Relaxed structures: CaWO4

In CaWO4, a fraction x of the Ca atoms was replaced by Mg. Every composition used one cell of 12 atoms with 2 of these sites, and the atoms and the lattice relaxed.

CaMgW2O8 (I-4), unstable to distortion according to a learned potential, relaxed in LDA:
{"group": "I-4", "cell": {"a": 5.037, "c": 10.676}, "sites": [["Ca", "2a", 0, 0, 0], ["Mg", "2d", 0, 0.5, 0.75], ["O", "8g", 0.1612, 0.2479, 0.5934], ["O", "8g", 0.1773, 0.7441, 0.1617], ["W", "2b", 0, 0, 0.5], ["W", "2c", 0, 0.5, 0.25]]}

MgWO4 (I41/a), unstable to distortion according to a learned potential, relaxed in LDA:
{"group": "I4_1/a", "origin": 2, "cell": {"a": 4.886, "c": 10.422}, "sites": [["Mg", "4a", 0, 0.25, 0.125], ["O", "16f", 0.185, 0.0016, 0.2841], ["W", "4b", 0, 0.25, 0.625]]}
